Relaxed structures: Nb2MoSe2Te4

In Nb2MoSe2Te4, every Nb atom was replaced by V, Zr or Ta. Each began in the structure of Nb2MoSe2Te4, and the atoms and the lattice relaxed within its symmetry.

Nb2MoSe2Te4 (P3m1), relaxed in rev-vdW-DF2 (VASP):
{"group": "P3m1", "cell": {"a": 3.514, "c": 21.251}, "sites": [["Mo", "1a", 0, 0, 0.6473], ["Nb", "1a", 0, 0, 0.9976], ["Nb", "1b", "1/3", "2/3", 0.3297], ["Se", "1b", "1/3", "2/3", 0.5715], ["Se", "1b", "1/3", "2/3", 0.723], ["Te", "1a", 0, 0, 0.2399], ["Te", "1a", 0, 0, 0.4199], ["Te", "1b", "1/3", "2/3", 0.0873], ["Te", "1b", "1/3", "2/3", 0.907]]}

V2MoSe2Te4 (P3m1), spin-polarized, relaxed in rev-vdW-DF2 (VASP):
{"group": "P3m1", "cell": {"a": 3.465, "c": 20.914}, "sites": [["Mo", "1a", 0, 0, 0.648], ["Se", "1b", "1/3", "2/3", 0.5703], ["Se", "1b", "1/3", "2/3", 0.7256], ["Te", "1a", 0, 0, 0.2441], ["Te", "1a", 0, 0, 0.4146], ["Te", "1b", "1/3", "2/3", 0.0824], ["Te", "1b", "1/3", "2/3", 0.9117], ["V", "1a", 0, 0, 0.9973], ["V", "1b", "1/3", "2/3", 0.3292]]}

Ta2MoSe2Te4 (P3m1), relaxed in rev-vdW-DF2 (VASP):
{"group": "P3m1", "cell": {"a": 3.534, "c": 21.133}, "sites": [["Mo", "1a", 0, 0, 0.6474], ["Se", "1b", "1/3", "2/3", 0.5715], ["Se", "1b", "1/3", "2/3", 0.7233], ["Ta", "1a", 0, 0, 0.9967], ["Ta", "1b", "1/3", "2/3", 0.3305], ["Te", "1a", 0, 0, 0.2409], ["Te", "1a", 0, 0, 0.4203], ["Te", "1b", "1/3", "2/3", 0.0861], ["Te", "1b", "1/3", "2/3", 0.9066]]}

V2MoSe2Te4 (P3m1), held on the lattice of Nb2MoSe2Te4, spin-polarized, relaxed in r2SCAN+rVV10 (VASP):
{"group": "P3m1", "cell": {"a": 3.543, "c": 21.352}, "sites": [["Mo", "1a", 0, 0, 0.6476], ["Se", "1b", "1/3", "2/3", 0.5731], ["Se", "1b", "1/3", "2/3", 0.7221], ["Te", "1a", 0, 0, 0.2487], ["Te", "1a", 0, 0, 0.4131], ["Te", "1b", "1/3", "2/3", 0.0782], ["Te", "1b", "1/3", "2/3", 0.9136], ["V", "1a", 0, 0, 0.9959], ["V", "1b", "1/3", "2/3", 0.3309]]}

V2MoSe2Te4 (P3m1), held on the lattice of Nb2MoSe2Te4, spin-polarized, relaxed in rev-vdW-DF2 (VASP):
{"group": "P3m1", "cell": {"a": 3.514, "c": 21.248}, "sites": [["Mo", "1a", 0, 0, 0.6469], ["Se", "1b", "1/3", "2/3", 0.571], ["Se", "1b", "1/3", "2/3", 0.7228], ["Te", "1a", 0, 0, 0.2459], ["Te", "1a", 0, 0, 0.4126], ["Te", "1b", "1/3", "2/3", 0.0816], ["Te", "1b", "1/3", "2/3", 0.9148], ["V", "1a", 0, 0, 0.9985], ["V", "1b", "1/3", "2/3", 0.3291]]}
